Relaxed structures: BSiPN4

One point defect at a time was put into BSiPN4: B vacancy; N vacancy (3-fold site). The perfect cell has 56 atoms. Its lattice was held, and the atoms relaxed.

BSiPN4 (R3), relaxed in r2SCAN+rVV10:
{"group": "R3", "cell": {"a": 4.575, "c": 13.533}, "sites": [["B", "3a", 0, 0, 0.387], ["N", "3a", 0, 0, 0.8801], ["N", "9b", 0.0115, 0.3212, 0.3848], ["P", "3a", 0, 0, 0.7674], ["Si", "3a", 0, 0, 0.0001]]}

A neutral B vacancy in BSiPN4 (R3), 56-atom cell, spin-polarized, relaxed in HSE06:
{"group": "R3", "cell": {"a": 9.144, "c": 27.104}, "sites": [["B", "3a", 0, 0, 0.3088], ["B", "9b", 0.0012, 0.5007, 0.8047], ["B", "9b", 0.1668, 0.833, 0.6391], ["N", "3a", 0, 0, 0.0593], ["N", "3a", 0, 0, 0.5581], ["N", "9b", 0.0114, 0.6732, 0.1388], ["N", "9b", 0.0119, 0.6725, 0.6421], ["N", "9b", 0.0122, 0.1719, 0.1405], ["N", "9b", 0.0125, 0.1729, 0.6388], ["N", "9b", 0.1606, 0.0055, 0.3097], ["N", "9b", 0.1607, 0.4881, 0.6398], ["N", "9b", 0.1644, 0.4898, 0.1383], ["N", "9b", 0.1668, 0.8219, 0.8939], ["N", "9b", 0.1686, 0.354, 0.3936], ["N", "9b", 0.1717, 0.4891, 0.4813], ["P", "3a", 0, 0, 0.1157], ["P", "3a", 0, 0, 0.6143], ["P", "9b", 0.1655, 0.3358, 0.4498], ["P", "9b", 0.1673, 0.8313, 0.9501], ["Si", "3a", 0, 0, 0.4983], ["Si", "3a", 0, 0, 0.9994], ["Si", "9b", 0.1654, 0.8309, 0.8337], ["Si", "9b", 0.1678, 0.3381, 0.3336]]}

A neutral B vacancy in BSiPN4 (R3), 56-atom cell, spin-polarized, relaxed in PBEsol:
{"group": "R3", "cell": {"a": 9.179, "c": 27.209}, "sites": [["B", "3a", 0, 0, 0.692], ["B", "9b", 0.0003, 0.5, 0.694], ["B", "9b", 0.1672, 0.3345, 0.5283], ["N", "3a", 0, 0, 0.442], ["N", "3a", 0, 0, 0.9401], ["N", "9b", 0.0046, 0.6597, 0.1945], ["N", "9b", 0.0054, 0.1604, 0.6911], ["N", "9b", 0.006, 0.6604, 0.6911], ["N", "9b", 0.006, 0.1786, 0.0264], ["N", "9b", 0.0078, 0.177, 0.5286], ["N", "9b", 0.0081, 0.5129, 0.4395], ["N", "9b", 0.015, 0.1746, 0.1863], ["N", "9b", 0.016, 0.5017, 0.94], ["N", "9b", 0.1723, 0.0114, 0.8588], ["N", "9b", 0.1726, 0.4936, 0.0277], ["P", "3a", 0, 0, 0.3856], ["P", "3a", 0, 0, 0.8834], ["P", "9b", 0.0017, 0.502, 0.3833], ["P", "9b", 0.0061, 0.5004, 0.8832], ["Si", "3a", 0, 0, 0], ["Si", "3a", 0, 0, 0.502], ["Si", "9b", 0.0037, 0.5006, 0.9999], ["Si", "9b", 0.1675, 0.8301, 0.8334]]}

A neutral B vacancy in BSiPN4 (R3), 56-atom cell, spin-polarized, relaxed in r2SCAN:
{"group": "R3", "cell": {"a": 9.163, "c": 27.081}, "sites": [["B", "3a", 0, 0, 0.6908], ["B", "9b", 0.0003, 0.5002, 0.6944], ["B", "9b", 0.1671, 0.8326, 0.5288], ["N", "3a", 0, 0, 0.4424], ["N", "3a", 0, 0, 0.9408], ["N", "9b", 0.0045, 0.66, 0.1946], ["N", "9b", 0.0053, 0.1606, 0.6899], ["N", "9b", 0.0059, 0.1784, 0.0271], ["N", "9b", 0.006, 0.6607, 0.691], ["N", "9b", 0.0078, 0.1768, 0.5289], ["N", "9b", 0.0134, 0.5143, 0.4394], ["N", "9b", 0.016, 0.1775, 0.1847], ["N", "9b", 0.0228, 0.5033, 0.9397], ["N", "9b", 0.172, 0.0118, 0.8595], ["N", "9b", 0.1726, 0.4937, 0.0282], ["P", "3a", 0, 0, 0.386], ["P", "3a", 0, 0, 0.8841], ["P", "9b", 0.0031, 0.5025, 0.3831], ["P", "9b", 0.0052, 0.4999, 0.8832], ["Si", "3a", 0, 0, 0.0008], ["Si", "3a", 0, 0, 0.5023], ["Si", "9b", 0.0053, 0.5014, 0.9997], ["Si", "9b", 0.1651, 0.8316, 0.8331]]}

A neutral B vacancy in BSiPN4 (R3), 56-atom cell, spin-polarized, relaxed in r2SCAN+rVV10:
{"group": "R3", "cell": {"a": 9.15, "c": 27.066}, "sites": [["B", "3a", 0, 0, 0.6899], ["B", "9b", 0.0004, 0.5002, 0.6946], ["B", "9b", 0.1672, 0.8326, 0.5292], ["N", "3a", 0, 0, 0.4429], ["N", "3a", 0, 0, 0.9411], ["N", "9b", 0.0044, 0.66, 0.1947], ["N", "9b", 0.0052, 0.1607, 0.6891], ["N", "9b", 0.0059, 0.1783, 0.0274], ["N", "9b", 0.006, 0.6787, 0.0241], ["N", "9b", 0.0076, 0.1768, 0.5295], ["N", "9b", 0.0162, 0.1771, 0.1838], ["N", "9b", 0.017, 0.5168, 0.4392], ["N", "9b", 0.0275, 0.5049, 0.9396], ["N", "9b", 0.1721, 0.0116, 0.8598], ["N", "9b", 0.1725, 0.4937, 0.0287], ["P", "3a", 0, 0, 0.3865], ["P", "3a", 0, 0, 0.8844], ["P", "9b", 0.004, 0.5031, 0.3829], ["P", "9b", 0.0068, 0.5006, 0.8831], ["Si", "3a", 0, 0, 0.001], ["Si", "3a", 0, 0, 0.5029], ["Si", "9b", 0.0004, 0.502, 0.4995], ["Si", "9b", 0.0065, 0.5019, 0.9995]]}

A neutral N vacancy (3-fold site) in BSiPN4 (R3), 56-atom cell, spin-polarized, relaxed in HSE06 (doubtful: the result may have an error that comes from the set-up or the analysis):
55
Lattice="-9.1443 0 0 4.5721 -7.9192 0 4.5721 2.6397 9.0347" pbc="T T T"
Si 4.568 -7.903 0.034
Si -2.255 -3.918 0.057
N 2.356 -3.815 1.521
N -4.564 -0.112 1.598
N -2.166 -3.928 1.688
N -0.072 -0.03 1.657
P 2.332 -3.95 3.047
P -4.593 -0.084 3.123
P -2.234 -4.012 3.213
P -0.077 -0.01 3.185
N -0.732 -6.636 3.754
N 3.775 -6.53 3.806
N -3.146 -5.278 3.818
B 4.542 -5.304 3.778
N 3.841 -4.047 3.77
N 1.599 -2.631 3.792
N -5.443 -1.323 3.814
B -2.293 -1.34 3.846
B 2.254 -1.35 3.79
N -3.083 -0.114 3.829
N 1.47 -0.126 3.837
N -0.683 -4.19 3.937
N -2.933 -2.637 3.894
N -0.858 -1.314 3.875
B 0.046 -5.461 3.964
Si 2.049 -6.455 4.456
Si 0.033 -2.697 4.544
Si 4.572 -2.668 4.53
Si 2.255 1.27 4.512
N 2.305 1.292 6.138
N -2.374 1.55 6.089
N 0.123 -2.681 6.166
N 4.517 -2.667 6.154
P -2.299 1.401 7.607
P 0.046 -2.632 7.686
P 4.563 -2.626 7.676
P 2.303 1.335 7.664
N -3.118 0.074 8.207
N -0.75 1.256 8.23
N 6.191 -5.205 8.31
B 6.873 -3.932 8.297
N 6.108 -2.708 8.307
N -0.664 -1.241 8.255
N 3.904 -1.241 8.334
B 0.013 0.028 8.252
B 4.586 0.028 8.255
N 3.828 1.254 8.322
N 1.621 -5.204 8.412
N -0.83 -3.883 8.362
B 2.298 -3.93 8.394
N 3.74 -3.883 8.396
N 1.536 -2.704 8.432
N 1.456 0.077 8.371
Si -2.268 -1.27 8.93
Si 0.012 2.632 9.011

A neutral N vacancy (3-fold site) in BSiPN4 (R3), 56-atom cell, spin-polarized, relaxed in PBEsol (doubtful: the result may have an error that comes from the set-up or the analysis):
55
Lattice="-9.1793 0 0 4.5896 -7.9495 0 4.5896 2.6498 9.0698" pbc="T T T"
Si 4.583 -7.934 0.033
Si -2.262 -3.929 0.057
N 2.346 -3.828 1.532
N -4.578 -0.124 1.598
N -2.161 -3.932 1.696
N -0.079 -0.038 1.663
P 2.331 -3.995 3.067
P -4.606 -0.088 3.13
P -2.24 -4.023 3.228
P -0.076 -0.014 3.199
N -0.733 -6.66 3.758
N 3.795 -6.555 3.825
N -3.154 -5.3 3.83
B 4.565 -5.327 3.791
N 3.864 -4.067 3.775
N 1.61 -2.652 3.819
B 2.265 -1.365 3.805
N -5.462 -1.33 3.828
N -3.09 -0.108 3.841
N 1.481 -0.135 3.847
N -2.943 -2.642 3.913
B -2.3 -1.339 3.866
N -0.86 -1.321 3.898
B 0.04 -5.48 3.987
N -0.684 -4.207 3.965
Si 2.055 -6.459 4.459
Si 4.588 -2.682 4.543
Si 2.266 1.27 4.522
Si 0.037 -2.706 4.569
N -2.389 1.578 6.104
N 0.127 -2.686 6.198
N 4.525 -2.686 6.174
N 2.318 1.291 6.156
P -2.31 1.412 7.63
P 0.045 -2.64 7.725
P 4.578 -2.637 7.704
P 2.311 1.34 7.69
N -3.13 0.074 8.23
N 6.213 -5.222 8.336
B 6.898 -3.946 8.328
N 6.131 -2.717 8.337
N -0.668 -1.243 8.299
B 0.011 0.03 8.286
B 4.604 0.03 8.282
N -0.752 1.262 8.253
N 1.627 -5.222 8.449
N -0.836 -3.898 8.4
B 2.305 -3.943 8.435
N 3.752 -3.896 8.435
N 3.918 -1.243 8.363
N 1.459 0.079 8.404
N 3.844 1.259 8.35
N 1.542 -2.713 8.477
Si -2.281 -1.273 8.968
Si 0.013 2.641 9.038

A neutral N vacancy (3-fold site) in BSiPN4 (R3), 56-atom cell, spin-polarized, relaxed in r2SCAN (doubtful: the result may have an error that comes from the set-up or the analysis):
55
Lattice="-9.1626 0 0 4.5813 -7.935 0 4.5813 2.645 9.027" pbc="T T T"
Si 4.573 -7.923 0.034
Si -2.257 -3.92 0.057
N 2.345 -3.825 1.515
N -4.558 -0.13 1.596
N -2.161 -3.912 1.689
N -0.09 -0.046 1.656
P 2.333 -3.971 3.043
P -4.598 -0.087 3.121
P -2.238 -4.011 3.214
P -0.08 -0.015 3.186
N -0.737 -6.649 3.738
N 3.788 -6.543 3.805
N -3.148 -5.289 3.806
B 4.556 -5.314 3.767
N 3.856 -4.054 3.751
N 1.603 -2.641 3.789
B 2.26 -1.357 3.784
N -5.452 -1.325 3.814
N -3.088 -0.108 3.836
N 1.476 -0.129 3.825
N -0.687 -4.194 3.945
N -2.942 -2.637 3.903
B -2.297 -1.338 3.859
N -0.858 -1.316 3.89
B 0.036 -5.47 3.965
Si 2.057 -6.454 4.446
Si 0.039 -2.703 4.547
Si 4.576 -2.677 4.524
Si 2.259 1.271 4.496
N 4.504 -2.691 6.148
N 2.311 1.292 6.123
N -2.38 1.583 6.081
N 0.145 -2.689 6.169
P -2.304 1.41 7.599
P 0.05 -2.638 7.688
P 4.566 -2.636 7.671
P 2.307 1.337 7.651
N -0.667 -1.244 8.249
B 0.012 0.028 8.242
B 4.596 0.028 8.239
N -3.123 0.072 8.186
N -0.75 1.26 8.219
N 6.202 -5.215 8.295
B 6.887 -3.94 8.285
N 6.121 -2.712 8.29
N 3.911 -1.244 8.324
N 3.837 1.257 8.305
N 1.624 -5.216 8.419
N -0.832 -3.893 8.358
B 2.302 -3.938 8.406
N 3.747 -3.891 8.406
N 1.539 -2.709 8.445
N 1.459 0.076 8.358
Si -2.275 -1.273 8.915
Si 0.016 2.634 9.001

A neutral N vacancy (3-fold site) in BSiPN4 (R3), 56-atom cell, spin-polarized, relaxed in r2SCAN+rVV10 (doubtful: the result may have an error that comes from the set-up or the analysis):
55
Lattice="-9.1502 0 0 4.5751 -7.9243 0 4.5751 2.6414 9.0221" pbc="T T T"
Si -0.013 0.006 0.038
Si -2.25 -3.908 0.063
N 2.332 -3.812 1.502
N -4.53 -0.155 1.597
N -2.145 -3.88 1.694
N -0.117 -0.064 1.659
P 2.323 -3.966 3.03
P -4.587 -0.091 3.122
P -2.234 -3.997 3.217
P -0.088 -0.019 3.188
N -0.737 -6.637 3.718
N 3.848 -4.048 3.732
N 3.779 -6.533 3.802
N -3.145 -5.281 3.793
B 4.547 -5.306 3.755
N 1.597 -2.638 3.779
B 2.254 -1.355 3.777
N -5.447 -1.322 3.818
N 1.472 -0.127 3.813
N -2.941 -2.634 3.918
B -2.296 -1.334 3.878
N -0.858 -1.313 3.91
N -3.086 -0.105 3.852
B 0.038 -5.461 3.961
N -0.689 -4.187 3.954
Si 2.051 -6.434 4.445
Si 4.56 -2.679 4.524
Si 2.257 1.27 4.482
Si 0.044 -2.701 4.553
N 4.47 -2.713 6.147
N 2.311 1.289 6.109
N -2.377 1.618 6.079
N 0.178 -2.694 6.173
P 2.306 1.335 7.637
P -2.299 1.417 7.594
P 0.06 -2.638 7.691
P 4.555 -2.639 7.668
N -0.665 -1.243 8.238
B 0.014 0.027 8.229
B 4.592 0.027 8.221
N -3.116 0.071 8.16
N -0.747 1.259 8.209
N 6.195 -5.209 8.28
B 6.879 -3.935 8.271
N 6.114 -2.708 8.271
N 3.907 -1.243 8.316
N 1.459 0.075 8.346
N 3.834 1.255 8.289
N 1.624 -5.212 8.435
N -0.828 -3.888 8.355
B 2.301 -3.934 8.427
N 3.745 -3.886 8.424
N 1.538 -2.706 8.467
Si -2.273 -1.27 8.898
Si 0.023 2.625 8.999
